Relaxed structures: InGaPAs

Superlattices of InGaPAs and InGaPSb were built with (0001) interfaces. Each has n planes of As and then n of Sb, and n was varied. Indices refer to the conventional cell of the ordered crystal (P3m1). Each stands free: its atoms and lattice relaxed, so the two kinds of layer share one in-plane lattice. The two pure crystals are given unstrained, in the same structure.

InGaPAs (P3m1), relaxed in PBE (CP2K):
{"group": "P3m1", "cell": {"a": 4.137, "c": 13.685}, "sites": [["As", "1c", "2/3", "1/3", 0.0629], ["As", "1c", "2/3", "1/3", 0.565], ["Ga", "1b", "1/3", "2/3", 0.0024], ["Ga", "1c", "2/3", "1/3", 0.2469], ["In", "1b", "1/3", "2/3", 0.4886], ["In", "1c", "2/3", "1/3", 0.7599], ["P", "1b", "1/3", "2/3", 0.2994], ["P", "1b", "1/3", "2/3", 0.8268]]}

In2Ga2P2SbAs (P3m1), 1 + 1 superlattice, relaxed in PBE (CP2K):
{"group": "P3m1", "cell": {"a": 4.213, "c": 14.009}, "sites": [["As", "1a", 0, 0, 0.0626], ["Ga", "1a", 0, 0, 0.2425], ["Ga", "1c", "2/3", "1/3", 0.0069], ["In", "1a", 0, 0, 0.7718], ["In", "1c", "2/3", "1/3", 0.4752], ["P", "1c", "2/3", "1/3", 0.2916], ["P", "1c", "2/3", "1/3", 0.8341], ["Sb", "1a", 0, 0, 0.5674]]}

In2Ga2P2SbAs (P3m1), 2 + 2 superlattice, relaxed in PBEsol (Quantum ESPRESSO):
{"group": "P3m1", "cell": {"a": 4.136, "c": 27.46}, "sites": [["As", "1a", 0, 0, 0.0272], ["As", "1a", 0, 0, 0.7859], ["Ga", "1a", 0, 0, 0.117], ["Ga", "1a", 0, 0, 0.6326], ["Ga", "1c", "2/3", "1/3", 0.5], ["Ga", "1c", "2/3", "1/3", 0.9991], ["In", "1a", 0, 0, 0.3829], ["In", "1a", 0, 0, 0.8815], ["In", "1c", "2/3", "1/3", 0.2338], ["In", "1c", "2/3", "1/3", 0.75], ["P", "1c", "2/3", "1/3", 0.1418], ["P", "1c", "2/3", "1/3", 0.4139], ["P", "1c", "2/3", "1/3", 0.6568], ["P", "1c", "2/3", "1/3", 0.9128], ["Sb", "1a", 0, 0, 0.2808], ["Sb", "1a", 0, 0, 0.5358]]}

In2Ga2P2SbAs (P3m1), 2 + 2 superlattice, relaxed in PBE (CP2K):
{"group": "P3m1", "cell": {"a": 4.218, "c": 27.974}, "sites": [["As", "1a", 0, 0, 0.0271], ["As", "1a", 0, 0, 0.7862], ["Ga", "1a", 0, 0, 0.1169], ["Ga", "1a", 0, 0, 0.6329], ["Ga", "1c", "2/3", "1/3", 0.4994], ["Ga", "1c", "2/3", "1/3", 0.9989], ["In", "1a", 0, 0, 0.3827], ["In", "1a", 0, 0, 0.8818], ["In", "1c", "2/3", "1/3", 0.2338], ["In", "1c", "2/3", "1/3", 0.7506], ["P", "1c", "2/3", "1/3", 0.1419], ["P", "1c", "2/3", "1/3", 0.4135], ["P", "1c", "2/3", "1/3", 0.6575], ["P", "1c", "2/3", "1/3", 0.9129], ["Sb", "1a", 0, 0, 0.2803], ["Sb", "1a", 0, 0, 0.5354]]}

InGaPSb (P3m1), relaxed in PBEsol (Quantum ESPRESSO):
{"group": "P3m1", "cell": {"a": 4.21, "c": 14.001}, "sites": [["Ga", "1b", "1/3", "2/3", 0.9956], ["Ga", "1c", "2/3", "1/3", 0.253], ["In", "1b", "1/3", "2/3", 0.48], ["In", "1c", "2/3", "1/3", 0.7677], ["P", "1b", "1/3", "2/3", 0.2989], ["P", "1b", "1/3", "2/3", 0.8264], ["Sb", "1c", "2/3", "1/3", 0.0631], ["Sb", "1c", "2/3", "1/3", 0.5674]]}

InGaPSb (P3m1), relaxed in PBE (CP2K):
{"group": "P3m1", "cell": {"a": 4.301, "c": 14.282}, "sites": [["Ga", "1b", "1/3", "2/3", 0.996], ["Ga", "1c", "2/3", "1/3", 0.2523], ["In", "1b", "1/3", "2/3", 0.4801], ["In", "1c", "2/3", "1/3", 0.7681], ["P", "1b", "1/3", "2/3", 0.2992], ["P", "1b", "1/3", "2/3", 0.8268], ["Sb", "1c", "2/3", "1/3", 0.0625], ["Sb", "1c", "2/3", "1/3", 0.5669]]}
